Relaxed structures: SrB2S4

The crystal structure of SrB2S4 was changed from R-3 to I4/m or Cccm. The composition was held, and the atoms and the lattice relaxed within each structure's symmetry.

SrB2S4 (R-3), relaxed in r2SCAN (VASP):
{"group": "R-3", "cell": {"a": 8.685, "c": 21.783}, "sites": [["B", "18f", 0.0331, 0.8174, 0.5816], ["S", "18f", 0.0351, 0.8048, 0.4144], ["S", "18f", 0.0436, 0.7633, 0.9072], ["Sr", "3a", 0, 0, 0], ["Sr", "6c", 0, 0, 0.1938]]}

SrB2S4 (R-3), relaxed in PBEsol+D3 (GPAW):
{"group": "R-3", "cell": {"a": 8.583, "c": 20.589}, "sites": [["B", "18f", 0.0353, 0.8173, 0.5828], ["S", "18f", 0.0377, 0.8036, 0.412], ["S", "18f", 0.0463, 0.7671, 0.906], ["Sr", "3a", 0, 0, 0], ["Sr", "6c", 0, 0, 0.1994]]}

SrB2S4 (R-3), relaxed in BEEF-vdW (VASP):
{"group": "R-3", "cell": {"a": 8.742, "c": 22.15}, "sites": [["B", "18f", 0.0316, 0.8172, 0.5816], ["S", "18f", 0.0336, 0.8045, 0.4146], ["S", "18f", 0.0436, 0.7615, 0.9077], ["Sr", "3a", 0, 0, 0], ["Sr", "6c", 0, 0, 0.192]]}

SrB2S4 (I4/m), unstable to distortion according to a learned potential, relaxed in PBEsol (Quantum ESPRESSO):
{"group": "I4/m", "cell": {"a": 7.212, "c": 5.051}, "sites": [["B", "4d", 0, 0.5, 0.25], ["S", "8h", 0.1197, 0.6627, 0.5], ["Sr", "2a", 0, 0, 0]]}

SrB2S4 (I4/m), unstable to distortion according to a learned potential, relaxed in PBEsol+D3 (GPAW):
{"group": "I4/m", "cell": {"a": 7.135, "c": 5.016}, "sites": [["B", "4d", 0, 0.5, 0.25], ["S", "8h", 0.1191, 0.6667, 0.5], ["Sr", "2a", 0, 0, 0]]}

SrB2S4 (I4/m), unstable to distortion according to a learned potential, relaxed in HSE06 (VASP):
{"group": "I4/m", "cell": {"a": 7.357, "c": 5.109}, "sites": [["B", "4d", 0, 0.5, 0.25], ["S", "8h", 0.1199, 0.6542, 0.5], ["Sr", "2a", 0, 0, 0]]}

SrB2S4 (Cccm), relaxed in PBEsol (Quantum ESPRESSO):
{"group": "Cccm", "cell": {"a": 5.168, "b": 10.111, "c": 10.138}, "sites": [["B", "8l", 0.0003, 0.2535, 0.5], ["S", "8k", 0.25, 0.25, 0.3584], ["S", "8l", 0.2455, 0.1083, 0], ["Sr", "4a", 0, 0, 0.25]]}

SrB2S4 (Cccm), relaxed in PBEsol+D3 (GPAW):
{"group": "Cccm", "cell": {"a": 5.146, "b": 9.997, "c": 10.034}, "sites": [["B", "8l", 0.0003, 0.2534, 0.5], ["S", "8k", 0.25, 0.25, 0.3569], ["S", "8l", 0.2468, 0.1065, 0], ["Sr", "4a", 0, 0, 0.25]]}

SrB2S4 (Cccm), relaxed in BEEF-vdW (VASP):
{"group": "Cccm", "cell": {"a": 5.212, "b": 10.363, "c": 10.391}, "sites": [["B", "8l", 0.0002, 0.2534, 0.5], ["S", "8k", 0.25, 0.25, 0.3616], ["S", "8l", 0.2456, 0.1114, 0], ["Sr", "4a", 0, 0, 0.25]]}

SrB2S4 (Cccm), relaxed in HSE06 (VASP):
{"group": "Cccm", "cell": {"a": 5.186, "b": 10.283, "c": 10.311}, "sites": [["B", "8l", 0.0003, 0.2537, 0.5], ["S", "8k", 0.25, 0.25, 0.3619], ["S", "8l", 0.2445, 0.1117, 0], ["Sr", "4a", 0, 0, 0.25]]}
